Relaxed structures: ScInGaN3

In ScInGaN3, every In atom was replaced by Al or Y. Each began in the structure of ScInGaN3, and the atoms and the lattice relaxed within its symmetry.

ScYGaN3 (P3m1), held on the lattice of ScInGaN3, relaxed in PBE (GPAW):
{"group": "P3m1", "cell": {"a": 3.199, "c": 7.722}, "sites": [["Ga", "1c", "2/3", "1/3", 0.6612], ["N", "1a", 0, 0, 0.5063], ["N", "1b", "1/3", "2/3", 0.8105], ["N", "1c", "2/3", "1/3", 0.1797], ["Sc", "1b", "1/3", "2/3", 0.3484], ["Y", "1a", 0, 0, 0.994]]}

ScYGaN3 (P3m1), held on the lattice of ScInGaN3, relaxed in r2SCAN (GPAW):
{"group": "P3m1", "cell": {"a": 3.172, "c": 7.667}, "sites": [["Ga", "1c", "2/3", "1/3", 0.6609], ["N", "1a", 0, 0, 0.5082], ["N", "1b", "1/3", "2/3", 0.8085], ["N", "1c", "2/3", "1/3", 0.1801], ["Sc", "1b", "1/3", "2/3", 0.3491], ["Y", "1a", 0, 0, 0.9932]]}
